Relaxed structures: NaCrSe2

In NaCrSe2, one Cr atom in 7 was replaced by Ti, V or Er. All runs used one cell of 28 atoms, in which the atoms and the lattice relaxed.

NaCrSe2 (R-3m), spin-polarized, relaxed in PBE (VASP):
{"group": "R-3m", "cell": {"a": 3.777, "c": 20.483}, "sites": [["Cr", "3a", 0, 0, 0], ["Na", "3b", 0, 0, 0.5], ["Se", "6c", 0, 0, 0.267]]}

Ti substituting for Cr in NaCrSe2 (R-3m), 1 in 7, spin-polarized, relaxed in PBE (VASP):
{"group": "R-3", "cell": {"a": 10.021, "c": 20.533}, "sites": [["Cr", "18f", 0.0464, 0.8098, 0.6666], ["Na", "3b", 0, 0, 0.5], ["Na", "18f", 0.0496, 0.8112, 0.1665], ["Se", "6c", 0, 0, 0.2674], ["Se", "18f", 0.0471, 0.8093, 0.3995], ["Se", "18f", 0.0489, 0.8063, 0.932], ["Ti", "3a", 0, 0, 0]]}

V substituting for Cr in NaCrSe2 (R-3m), 1 in 7, spin-polarized, relaxed in PBE (VASP):
{"group": "R-3", "cell": {"a": 9.995, "c": 20.518}, "sites": [["Cr", "18f", 0.0474, 0.2376, 0.6667], ["Na", "3b", 0, 0, 0.5], ["Na", "18f", 0.0479, 0.238, 0.1666], ["Se", "6c", 0, 0, 0.2672], ["Se", "18f", 0.0472, 0.2379, 0.3996], ["Se", "18f", 0.048, 0.2399, 0.9329], ["V", "3a", 0, 0, 0]]}
